Relaxed structures: HfS3

The amount of Ru in HfS3 was varied, by putting it in place of one S atom (site 2 of 3) in cells of 32, 16 and 8 atoms. In each cell the atoms and the lattice relaxed.

HfS3 (P21/m), relaxed in vdW-DF2 (VASP):
{"group": "P2_1/m", "cell": {"a": 5.277, "b": 3.695, "c": 9.288, "beta": 96.98}, "sites": [["Hf", "2e", 0.2175, 0.75, 0.3466], ["S", "2e", 0.0224, 0.75, 0.8239], ["S", "2e", 0.2611, 0.25, 0.5507], ["S", "2e", 0.3796, 0.25, 0.1733]]}

Ru substituting for S (site 2 of 3) in HfS3 (P21/m), 4.17% Ru, spin-polarized, relaxed in r2SCAN+rVV10 (our DFT code):
32
Lattice="5.1188 7.2253 0.0291 5.1188 -7.2253 0.0291 -3.9786 0 -8.9221" pbc="T T T"
S 2.933 -2.734 -7.36
S -2.186 0.928 -7.389
S 2.922 0.929 -7.356
S 2.922 4.49 -7.356
S 0.857 -2.711 -7.323
S 0.842 0.93 -7.3
S 5.976 0.904 -7.294
S 0.842 4.489 -7.3
Hf 1.88 -4.516 -5.763
Hf 1.916 -0.894 -5.83
Hf 1.916 6.313 -5.83
Hf 1.909 2.709 -5.747
S -0.651 -1.017 -4.921
S 4.468 -0.789 -4.892
S 4.401 -4.516 -4.843
S 4.466 2.709 -4.817
S 1.853 -2.622 -3.93
S 6.972 0.816 -3.901
S 1.906 0.89 -3.926
S 1.906 4.529 -3.926
Hf 4.554 -2.544 -3.093
Hf -0.565 0.737 -3.122
Hf 4.42 1.009 -2.86
Hf 4.42 4.41 -2.86
Ru 2.641 -4.516 -2.742
S 4.625 -4.516 -1.473
S 3.145 2.709 -1.545
S 5.863 2.709 -1.49
S 0.387 -0.943 -1.422
S 3.431 -0.944 -1.439
S 5.506 -0.863 -1.393
S 8.55 -0.862 -1.41

Ru substituting for S (site 2 of 3) in HfS3 (P21/m), 4.17% Ru, spin-polarized, relaxed in rVV10 (our DFT code):
32
Lattice="5.1722 7.3122 0.0558 5.1722 -7.3122 0.0558 -4.0663 0 -8.9818" pbc="T T T"
S -2.215 0.941 -7.462
S 2.958 -2.769 -7.406
S 0.849 -2.747 -7.37
S 2.946 0.941 -7.403
S 2.946 4.543 -7.403
S 0.833 0.943 -7.339
S 6.021 0.919 -7.314
S 0.833 4.541 -7.339
Hf 1.922 -0.906 -5.863
Hf 1.922 6.39 -5.863
Hf 1.886 -4.57 -5.788
Hf 1.916 2.742 -5.771
S -0.68 -1.028 -4.953
S 4.492 -0.8 -4.897
S 4.428 -4.57 -4.846
S 4.491 2.742 -4.814
S 1.843 -2.656 -3.931
S 7.015 0.828 -3.875
S 1.9 0.898 -3.93
S 1.9 4.586 -3.93
Hf 4.573 -2.567 -3.075
Hf -0.599 0.739 -3.131
Hf 4.428 1.025 -2.83
Hf 4.428 4.459 -2.83
Ru 2.652 -4.57 -2.719
S 3.128 2.742 -1.509
S 4.654 -4.57 -1.435
S 0.359 -0.959 -1.407
S 3.424 -0.954 -1.403
S 5.531 -0.87 -1.351
S 5.896 2.742 -1.444
S 8.597 -0.874 -1.347

Ru substituting for S (site 2 of 3) in HfS3 (P21/m), 4.17% Ru, spin-polarized, relaxed in vdW-DF2 (VASP):
32
Lattice="5.3062 7.4208 0.0841 5.3062 -7.4208 0.0841 -4.2182 0 -9.265" pbc="T T T"
S -2.31 0.944 -7.632
S 0.873 -2.78 -7.545
S 2.996 -2.8 -7.548
S 6.18 0.925 -7.461
S 0.863 0.959 -7.5
S 2.99 0.95 -7.538
S 0.863 4.607 -7.5
S 2.99 4.615 -7.538
Hf 1.937 -0.919 -5.994
Hf 1.937 6.485 -5.994
Hf 1.894 -4.638 -5.949
Hf 1.945 2.783 -5.904
S -0.737 -1.027 -5.071
S 4.57 -0.828 -4.987
S 4.502 -4.638 -4.944
S 4.569 2.783 -4.908
S 1.836 -2.722 -4.079
S 1.908 0.911 -4.06
S 1.908 4.655 -4.06
S 7.142 0.867 -3.995
Hf 4.683 -2.605 -3.159
Hf -0.623 0.75 -3.243
Hf 4.516 1.055 -2.899
Hf 4.516 4.51 -2.899
Ru 2.761 -4.638 -2.805
S 3.204 2.783 -1.593
S 4.777 -4.638 -1.505
S 0.313 -0.978 -1.494
S 3.5 -0.969 -1.486
S 6.075 2.783 -1.531
S 5.619 -0.877 -1.41
S 8.806 -0.886 -1.402

Ru substituting for S (site 2 of 3) in HfS3 (P21/m), 8.33% Ru, spin-polarized, relaxed in r2SCAN+rVV10 (our DFT code):
16
Lattice="-5.1921 -3.6327 -0.1347 5.1921 -3.6327 0.1347 -0.8963 3.6327 8.8142" pbc="T T T"
S -3.17 -2.704 1.437
S -0.058 -6.382 1.611
S -0.058 -2.7 1.611
S 2.022 -2.745 1.572
Hf 0.947 -4.541 3.15
Hf 1.029 -0.908 3.098
S -1.613 -4.541 3.923
S -1.747 -0.908 4.083
S 0.866 -2.642 4.976
S 0.866 0.825 4.976
Hf -1.599 -2.908 5.923
Hf -1.599 1.091 5.923
Ru -3.491 -0.908 6.039
S -5.366 -0.908 7.268
S 2.217 -0.908 7.317
S -1.61 -0.908 7.472

Ru substituting for S (site 2 of 3) in HfS3 (P21/m), 8.33% Ru, spin-polarized, relaxed in rVV10 (our DFT code):
16
Lattice="-5.251 -3.675 -0.1834 5.251 -3.675 0.1834 -0.8243 3.675 8.8281" pbc="T T T"
S -3.133 -2.735 1.381
S 0.006 -6.455 1.589
S 2.118 -2.778 1.564
S 0.006 -2.733 1.589
Hf 1.101 -0.919 3.099
Hf 1.014 -4.594 3.153
S -1.588 -4.594 3.915
S -1.725 -0.919 4.07
S 0.903 -2.671 5.001
S 0.903 0.833 5.001
Hf -1.595 -2.944 5.941
Hf -1.595 1.107 5.941
Ru -3.499 -0.919 6.041
S -5.403 -0.919 7.271
S 2.248 -0.919 7.378
S -1.605 -0.919 7.507

Ru substituting for S (site 2 of 3) in HfS3 (P21/m), 8.33% Ru, spin-polarized, relaxed in vdW-DF2 (VASP):
16
Lattice="-5.5431 -3.69 -0.2654 5.5431 -3.69 0.2654 -0.7412 3.69 9.054" pbc="T T T"
S -5.369 -2.818 1.394
S -3.237 -2.719 1.44
S 2.306 -2.815 1.706
S 0.174 -2.717 1.659
Hf 1.328 -0.922 3.224
Hf 1.084 -4.612 3.271
S -1.649 -4.612 4.007
S -1.883 -0.922 4.224
S 0.918 -2.702 5.097
S 0.918 0.857 5.097
Hf -1.589 -2.941 6.078
Hf -1.589 1.096 6.078
Ru -3.603 -0.922 6.152
S -5.619 -0.922 7.293
S 2.493 -0.922 7.509
S -1.698 -0.922 7.673

Ru substituting for S (site 2 of 3) in HfS3 (P21/m), 16.7% Ru, spin-polarized, relaxed in r2SCAN+rVV10 (our DFT code) (doubtful):
8
Lattice="0 -3.6418 0 -4.9758 0 -0.0558 1.0278 0 -8.6097" pbc="T T T"
S -1.865 -2.731 -7.25
S -3.928 -2.731 -7.042
Hf -2.836 -0.91 -5.608
S -0.382 -0.91 -4.775
S -3.033 -2.731 -3.572
Hf -0.593 -2.731 -2.925
Ru -2.726 -0.91 -2.257
S -0.43 -0.91 -1.233

Ru substituting for S (site 2 of 3) in HfS3 (P21/m), 16.7% Ru, spin-polarized, relaxed in rVV10 (our DFT code) (doubtful: the cells may differ in a second way, such as a distortion that only some of them made, so their differences needn't come from the stated change):
8
Lattice="0 -3.6682 0 -5.023 0 -0.1213 0.9254 0 -8.7114" pbc="T T T"
S -1.889 -2.751 -7.377
S -3.992 -2.751 -7.213
Hf -2.9 -0.917 -5.745
S -0.44 -0.917 -4.84
S -3.13 -2.751 -3.667
Hf -0.663 -2.751 -2.952
Ru -2.841 -0.917 -2.31
S -0.535 -0.917 -1.226

Ru substituting for S (site 2 of 3) in HfS3 (P21/m), 16.7% Ru, spin-polarized, relaxed in vdW-DF2 (VASP) (doubtful: the cells may differ in a second way, such as a distortion that only some of them made, so their differences needn't come from the stated change):
8
Lattice="0 -3.7221 0 -5.2057 0 -0.2337 0.7715 0 -8.9622" pbc="T T T"
S -4.128 -2.792 -7.512
S -2.008 -2.792 -7.517
Hf -3.099 -0.931 -5.958
S -0.564 -0.931 -4.994
S -3.399 -2.792 -3.866
Hf -0.867 -2.792 -3.1
Ru -2.972 -0.931 -2.477
S -0.701 -0.931 -1.36

Ru substituting for S (site 2 of 3) in HfS3 (P21/m), 16.7% Ru, spin-polarized, relaxed in rev-vdW-DF2 (VASP) (doubtful):
8
Lattice="0 -3.618 0 -4.8578 0 -0.0637 0.9906 0 -8.6854" pbc="T T T"
S -1.813 -2.714 -7.341
S -3.903 -2.714 -7.12
Hf -2.796 -0.905 -5.695
S -0.387 -0.905 -4.804
S -2.846 -2.714 -3.632
Hf -0.429 -2.714 -2.921
Ru -2.847 -0.905 -2.283
S -0.448 -0.905 -1.201
